Relaxed structures: Zr2Sn3Se10

One point defect at a time was put into Zr2Sn3Se10: Sn vacancy (site 2 of 2); Zr interstitial; H interstitial. The perfect cell has 30 atoms. Its lattice was held, and the atoms relaxed.

Zr2Sn3Se10 (C2/m), relaxed in r2SCAN+D3(BJ):
{"group": "C2/m", "cell": {"a": 23.291, "b": 3.807, "c": 9.153, "beta": 104.93}, "sites": [["Se", "4i", 0.0177, 0, 0.7182], ["Se", "4i", 0.0845, 0.5, 0.0879], ["Se", "4i", 0.1143, 0.5, 0.5116], ["Se", "4i", 0.1858, 0, 0.8799], ["Se", "4i", 0.219, 0, 0.3153], ["Sn", "2a", 0, 0, 0], ["Sn", "4i", 0.1021, 0.5, 0.8062], ["Zr", "4i", 0.1973, 0, 0.5849]]}

A neutral Sn vacancy (site 2 of 2) in Zr2Sn3Se10 (C2/m), 30-atom cell, relaxed in r2SCAN+D3(BJ) (doubtful: the cell, or its vacuum, may be too small for this result):
29
Lattice="0 7.6149 0 2.1774 0 -8.8901 -11.6428 -1.9037 0.2374" pbc="T T T"
Sn -9.439 1.873 -8.461
Sn -9.276 5.69 -8.336
Se -7.564 3.717 -7.788
Se -2.338 3.818 -7.766
Se -2.413 -0.002 -7.713
Se -7.559 0.045 -7.443
Sn -0.617 5.719 -7.066
Sn -0.621 1.872 -7.045
Se 1.116 -0.045 -6.19
Se 1.098 3.802 -6.24
Se -4.992 5.694 -6.126
Se -5 1.899 -5.977
Zr -3.328 -0.017 -5.101
Zr -3.328 3.766 -5.147
Se -7.866 -0.043 -4.999
Se -1.571 5.707 -4.458
Se -1.577 1.878 -4.428
Se -8.018 3.704 -4.218
Zr -6.268 5.677 -3.826
Zr -6.233 1.928 -3.544
Se -4.514 3.894 -2.824
Se -4.623 -0.111 -2.736
Se -10.041 5.685 -2.064
Se -10.731 1.561 -2.028
Se -7.906 -0.873 -1.911
Sn -8.995 3.31 -1.505
Se -6.816 2.19 -0.935
Se -1.626 1.786 -0.591
Se -1.605 5.756 -0.633

A neutral Sn vacancy (site 2 of 2) in Zr2Sn3Se10 (C2/m), 30-atom cell, relaxed in rVV10 (doubtful: it relaxed to a cell whose proportions differ from the given one's by over 8%):
29
Lattice="0 7.7603 0 2.3488 0 -8.9447 -11.7303 -1.9401 0.442" pbc="T T T"
Sn -9.387 1.892 -8.344
Sn -9.196 5.802 -8.25
Se -2.412 -0.012 -7.685
Se -2.353 3.918 -7.733
Se -7.449 3.773 -7.631
Se -7.457 0.061 -7.368
Sn -0.546 1.908 -7.121
Sn -0.516 5.831 -7.122
Se 1.253 -0.036 -6.229
Se 1.215 3.866 -6.25
Se -4.95 5.815 -6.007
Se -4.92 1.954 -5.891
Zr -3.23 -0.003 -4.983
Zr -3.227 3.857 -5.022
Se -7.82 -0.035 -4.824
Se -1.472 1.926 -4.352
Se -1.463 5.833 -4.379
Se -7.938 3.794 -4.113
Zr -6.182 5.816 -3.662
Zr -6.139 2.011 -3.437
Se -4.516 -0.095 -2.592
Se -4.419 3.981 -2.649
Se -10.112 5.718 -1.986
Se -10.822 1.573 -1.918
Se -8.001 -0.792 -1.842
Sn -9.021 3.314 -1.309
Se -6.792 2.055 -0.796
Se -1.722 1.824 -0.667
Se -1.675 5.856 -0.69

A neutral Zr interstitial in Zr2Sn3Se10 (C2/m), 30-atom cell, relaxed in r2SCAN+D3(BJ):
31
Lattice="0 7.6149 0 2.1774 0 -8.8901 -11.6428 -1.9037 0.2374" pbc="T T T"
Sn -9.474 1.907 -8.575
Se -7.444 0.188 -7.846
Se -7.443 3.62 -7.844
Se -2.442 0.002 -7.721
Se -2.465 3.809 -7.748
Sn -0.643 1.938 -7.049
Sn -0.657 5.68 -7.039
Zr -8.077 5.709 -6.366
Se 1.211 3.814 -6.316
Se 1.054 -0.006 -5.98
Se -5.129 1.9 -5.988
Se -5.192 5.714 -5.992
Zr -3.36 0.025 -5.205
Zr -3.376 3.782 -5.207
Se -1.636 1.92 -4.488
Se -1.677 5.697 -4.491
Se -7.816 -0.027 -4.188
Se -7.812 3.833 -4.185
Zr -5.956 1.9 -3.513
Zr -5.947 5.714 -3.401
Se -4.29 0.018 -2.66
Se -4.302 3.788 -2.665
Se -10.67 5.709 -2.314
Se -10.675 1.902 -2.233
Sn -8.857 -0.012 -1.609
Sn -8.852 3.817 -1.612
Se -7.042 1.9 -1.039
Se -7.044 5.715 -0.94
Se -1.787 1.964 -0.723
Se -1.798 5.652 -0.712
Sn -0.15 -0.002 -0.181

A neutral Zr interstitial in Zr2Sn3Se10 (C2/m), 30-atom cell, relaxed in rVV10 (doubtful: it relaxed to a cell whose proportions differ from the given one's by over 8%):
31
Lattice="0 7.7603 0 2.3488 0 -8.9447 -11.7303 -1.9401 0.442" pbc="T T T"
Sn 2.305 3.884 -8.896
Se -2.451 0.005 -7.699
Se -7.339 0.182 -7.702
Se -7.337 3.698 -7.697
Se -2.472 3.879 -7.725
Sn -0.557 1.978 -7.104
Sn -0.572 5.784 -7.08
Se 1.35 3.881 -6.32
Zr -8.002 5.818 -6.233
Se 1.202 -0.003 -6.009
Se -5.072 1.941 -5.884
Se -5.109 5.824 -5.885
Zr -3.26 0.033 -5.104
Zr -3.273 3.85 -5.103
Se -1.534 1.958 -4.406
Se -1.584 5.809 -4.401
Se -7.769 -0.021 -4.084
Se -7.765 3.898 -4.084
Zr -5.907 1.934 -3.387
Zr -5.906 5.826 -3.267
Se -4.221 0.015 -2.529
Se -4.246 3.863 -2.535
Se -10.733 5.819 -2.23
Se -10.744 1.936 -2.13
Sn -8.889 -0.012 -1.461
Sn -8.881 3.889 -1.467
Se -7.011 1.932 -0.872
Se -1.863 2.008 -0.791
Se -1.874 5.749 -0.777
Se -7.008 5.831 -0.772
Sn -0.19 -0.006 -0.262

A neutral H interstitial in Zr2Sn3Se10 (C2/m), 30-atom cell, relaxed in r2SCAN+D3(BJ):
31
Lattice="0 7.6149 0 2.1774 0 -8.8901 -11.6428 -1.9037 0.2374" pbc="T T T"
Se -7.631 0.006 -7.911
Se -7.637 3.8 -7.921
Se -2.368 -0.023 -7.761
Se -2.521 3.624 -7.823
Sn -0.833 5.488 -7.253
Sn -0.573 1.872 -7.084
Se 1.179 3.844 -6.402
Se 1.281 -0.006 -6.329
Se -5.102 1.863 -5.962
Se -5.093 5.686 -5.961
H -9.391 -0.948 -5.466
Zr -3.357 -0.023 -5.156
Zr -3.353 3.785 -5.17
Se -1.551 5.666 -4.608
Se -1.559 1.877 -4.54
Se -7.821 -0.012 -4.129
Se -7.826 3.789 -4.139
Zr -6.036 1.897 -3.485
Zr -6.048 5.676 -3.475
Se -4.301 -0.026 -2.692
Se -4.292 3.78 -2.69
Se -10.613 1.886 -2.282
Se -10.601 5.682 -2.298
Sn -8.811 -0.017 -1.563
Sn -8.796 3.782 -1.569
Se -7.012 1.872 -0.916
Se -7.009 5.697 -0.907
Se -1.714 1.879 -0.714
Se -1.704 5.738 -0.735
Sn -11.588 1.9 0.235
Sn -11.54 5.719 0.216

A neutral H interstitial in Zr2Sn3Se10 (C2/m), 30-atom cell, relaxed in rVV10 (doubtful: it relaxed to a cell whose proportions differ from the given one's by over 8%):
31
Lattice="0 7.7603 0 2.3488 0 -8.9447 -11.7303 -1.9401 0.442" pbc="T T T"
Se -2.36 -0.015 -7.763
Se -2.518 3.683 -7.809
Se -7.509 -0.001 -7.736
Se -7.516 3.864 -7.741
Sn -0.774 5.587 -7.331
Sn -0.47 1.895 -7.101
Se 1.302 3.948 -6.402
Se 1.413 7.717 -6.321
Se -5.051 1.898 -5.9
Se -5.046 5.793 -5.897
H -9.34 -0.964 -5.303
Zr -3.289 -0.014 -5.066
Zr -3.266 3.877 -5.086
Se -1.485 1.913 -4.46
Se -1.467 5.781 -4.548
Se -7.794 3.87 -4.063
Se -7.783 0.005 -4.032
Zr -6.006 1.961 -3.407
Zr -6.02 5.797 -3.395
Se -4.246 -0.018 -2.59
Se -4.239 3.86 -2.582
Se -10.666 1.917 -2.15
Se -10.655 5.786 -2.162
Sn -8.835 -0.027 -1.388
Sn -8.81 3.846 -1.385
Se -6.962 1.884 -0.772
Se -6.954 5.803 -0.761
Se -1.754 5.841 -0.795
Se -1.76 1.91 -0.749
Sn -11.683 1.932 0.434
Sn -11.635 5.818 0.418
